Relaxed structures: Ag2SnP2

Superlattices of Ag2SnP2 and Ag2SnAs2 were built with (11-20) interfaces. Each has n planes of P and then n of As, and n was varied. Indices refer to the conventional cell of the ordered crystal (P-3m1). Each stands free: its atoms and lattice relaxed, so the two kinds of layer share one in-plane lattice. The two pure crystals are given unstrained, in the same structure.

Ag2SnP2 (P-3m1), relaxed in r2SCAN (VASP):
{"group": "P-3m1", "cell": {"a": 3.979, "c": 7.15}, "sites": [["Ag", "2d", "1/3", "2/3", 0.3902], ["P", "2d", "1/3", "2/3", 0.7832], ["Sn", "1a", 0, 0, 0]]}

Ag2SnAsP (P2/m), 1 + 1 superlattice, relaxed in PBEsol (VASP):
{"group": "P2/m", "cell": {"a": 7.08, "b": 3.978, "c": 7.121, "beta": 90.46}, "sites": [["Ag", "2m", 0.3877, 0, 0.6716], ["Ag", "2n", 0.3947, 0.5, 0.1564], ["As", "2m", 0.2264, 0, 0.3333], ["P", "2n", 0.2252, 0.5, 0.8346], ["Sn", "1a", 0, 0, 0], ["Sn", "1f", 0, 0.5, 0.5]]}

Ag2SnAsP (P2/c), 2 + 2 superlattice, relaxed in PBEsol (VASP):
{"group": "P2/c", "cell": {"a": 7.102, "b": 7.938, "c": 7.103, "beta": 90.2}, "sites": [["Ag", "4g", 0.3855, 0.3867, 0.4048], ["Ag", "4g", 0.3978, 0.137, 0.9206], ["As", "4g", 0.2251, 0.1235, 0.5845], ["P", "4g", 0.2243, 0.3757, 0.0835], ["Sn", "2e", 0, 0.1362, 0.25], ["Sn", "2e", 0, 0.3836, 0.75]]}

Ag2SnAs2 (P-3m1), relaxed in PBEsol (VASP):
{"group": "P-3m1", "cell": {"a": 4.104, "c": 7.205}, "sites": [["Ag", "2d", "1/3", "2/3", 0.3958], ["As", "2d", "1/3", "2/3", 0.7749], ["Sn", "1a", 0, 0, 0]]}
